Relaxed structures: Al2CS

Films of Al2CS with (11-20) faces were cut to different thicknesses. Each has the bulk's composition, and bare surfaces. Indices refer to the conventional cell of the ordered crystal (R3m). The in-plane lattice was held at the bulk's, and all atoms relaxed.

The (11-20) surface of Al2CS (R3m), 5.2 Å film, relaxed in PBEsol (GPAW):
12
Lattice="6.3319 -0.0004 0 -1.8654 5.6535 0 0 0 16.4383" pbc="T T F"
S 1.13 3.508 6.313
C 5.304 0.775 6.482
Al 3.615 0.02 6.607
Al 5.249 2.635 6.839
Al 5.959 0 8.219
S 1.999 0.703 8.219
Al 2.424 2.976 8.219
C 4.265 3.642 8.219
Al 5.249 2.635 9.6
Al 3.615 0.02 9.832
C 5.304 0.775 9.956
S 1.13 3.508 10.125
